Relaxed structures: Fe5Pt4Pd

Films of Fe5Pt4Pd with (110) faces were cut to different thicknesses. Each has the bulk's composition, and bare surfaces. The in-plane lattice was held at the bulk's, and all atoms relaxed.

The (110) surface of Fe5Pt4Pd (P4/mmm), 3.8 Å film, spin-polarized, relaxed in PBEsol:
20
Lattice="18.5448 0 0 0 3.799 0 0 0 14.8995" pbc="T T F"
Pt 1.842 0 6.511
Pt 5.525 0 6.509
Pd 9.272 0 6.517
Pt 13.02 0 6.509
Pt 16.703 0 6.511
Fe 0 1.9 6.6
Fe 3.685 1.9 6.598
Fe 7.366 1.9 6.64
Fe 11.178 1.9 6.64
Fe 14.86 1.9 6.598
Fe 0 0 8.299
Fe 3.685 0 8.301
Fe 7.366 0 8.259
Fe 11.178 0 8.259
Fe 14.86 0 8.301
Pt 1.842 1.9 8.389
Pt 5.525 1.9 8.391
Pd 9.272 1.9 8.382
Pt 13.02 1.9 8.391
Pt 16.703 1.9 8.389

The (110) surface of Fe5Pt4Pd (P4/mmm), 3.8 Å film, spin-polarized, relaxed in r2SCAN:
20
Lattice="18.5938 0 0 0 3.8626 0 0 0 14.8995" pbc="T T F"
Fe 3.66 1.931 6.37
Fe 14.934 1.931 6.37
Pt 1.936 0 6.513
Pt 5.389 0 6.508
Pd 9.297 0 6.54
Pt 13.205 0 6.508
Pt 16.658 0 6.513
Fe 0 1.931 6.606
Fe 7.278 1.931 6.631
Fe 11.316 1.931 6.631
Fe 0 0 8.293
Fe 7.278 0 8.269
Fe 11.316 0 8.269
Pt 1.936 1.931 8.387
Pt 5.389 1.931 8.392
Pd 9.297 1.931 8.359
Pt 13.205 1.931 8.392
Pt 16.658 1.931 8.387
Fe 3.66 0 8.53
Fe 14.934 0 8.53

The (110) surface of Fe5Pt4Pd (P4/mmm), 5.7 Å film, spin-polarized, relaxed in PBEsol:
30
Lattice="18.5448 0 0 0 3.799 0 0 0 16.799" pbc="T T F"
Pt 1.843 0 6.518
Pt 5.549 0 6.527
Pd 9.272 0 6.51
Pt 12.996 0 6.527
Pt 16.702 0 6.518
Fe 0 1.9 6.545
Fe 3.686 1.9 6.536
Fe 14.859 1.9 6.536
Fe 7.357 1.9 6.622
Fe 11.188 1.9 6.622
Fe 0 0 8.4
Fe 3.685 0 8.4
Fe 7.412 0 8.4
Fe 11.133 0 8.4
Fe 14.86 0 8.4
Pt 1.843 1.9 8.4
Pt 5.511 1.9 8.4
Pd 9.272 1.9 8.4
Pt 13.034 1.9 8.4
Pt 16.701 1.9 8.4
Fe 7.357 1.9 10.177
Fe 11.188 1.9 10.177
Pt 1.843 0 10.281
Pt 5.549 0 10.272
Pd 9.272 0 10.289
Pt 12.996 0 10.272
Pt 16.702 0 10.281
Fe 0 1.9 10.254
Fe 3.686 1.9 10.263
Fe 14.859 1.9 10.263

The (110) surface of Fe5Pt4Pd (P4/mmm), 5.7 Å film, spin-polarized, relaxed in r2SCAN:
30
Lattice="18.5938 0 0 0 3.8626 0 0 0 16.799" pbc="T T F"
Fe 3.681 1.931 6.317
Fe 14.913 1.931 6.317
Pt 1.86 0 6.497
Pt 5.507 0 6.513
Pd 9.297 0 6.504
Pt 13.087 0 6.513
Pt 16.734 0 6.497
Fe 0 1.931 6.524
Fe 7.287 1.931 6.585
Fe 11.307 1.931 6.585
Fe 0 0 8.4
Fe 3.673 0 8.4
Fe 7.412 0 8.4
Fe 11.181 0 8.4
Fe 14.921 0 8.4
Pt 1.911 1.931 8.4
Pt 5.45 1.931 8.4
Pd 9.297 1.931 8.4
Pt 13.143 1.931 8.4
Pt 16.682 1.931 8.4
Fe 7.287 1.931 10.214
Fe 11.307 1.931 10.214
Pt 1.86 0 10.302
Pt 5.507 0 10.286
Pd 9.297 0 10.295
Pt 13.087 0 10.286
Pt 16.734 0 10.302
Fe 0 1.931 10.275
Fe 3.681 1.931 10.482
Fe 14.913 1.931 10.482

The (110) surface of Fe5Pt4Pd (P4/mmm), 7.6 Å film, spin-polarized, relaxed in PBEsol:
40
Lattice="18.5448 0 0 0 3.799 0 0 0 18.6986" pbc="T T F"
Pt 1.849 0 6.523
Pt 5.569 0 6.531
Pd 9.272 0 6.489
Pt 12.976 0 6.531
Pt 16.695 0 6.523
Fe 0 1.9 6.567
Fe 3.71 1.9 6.562
Fe 7.371 1.9 6.613
Fe 11.174 1.9 6.613
Fe 14.835 1.9 6.562
Fe 0 0 8.363
Fe 3.705 0 8.361
Fe 7.434 0 8.369
Fe 11.111 0 8.369
Fe 14.84 0 8.361
Pt 1.854 1.9 8.403
Pt 5.561 1.9 8.413
Pd 9.272 1.9 8.384
Pt 12.984 1.9 8.413
Pt 16.691 1.9 8.403
Pt 1.854 0 10.296
Pt 5.561 0 10.286
Pd 9.272 0 10.315
Pt 12.984 0 10.286
Pt 16.691 0 10.296
Fe 0 1.9 10.335
Fe 3.705 1.9 10.338
Fe 7.434 1.9 10.33
Fe 11.111 1.9 10.33
Fe 14.84 1.9 10.338
Fe 0 0 12.131
Fe 3.71 0 12.137
Fe 7.371 0 12.085
Fe 11.174 0 12.085
Fe 14.835 0 12.137
Pt 1.849 1.9 12.175
Pt 5.569 1.9 12.168
Pd 9.272 1.9 12.21
Pt 12.976 1.9 12.168
Pt 16.695 1.9 12.175
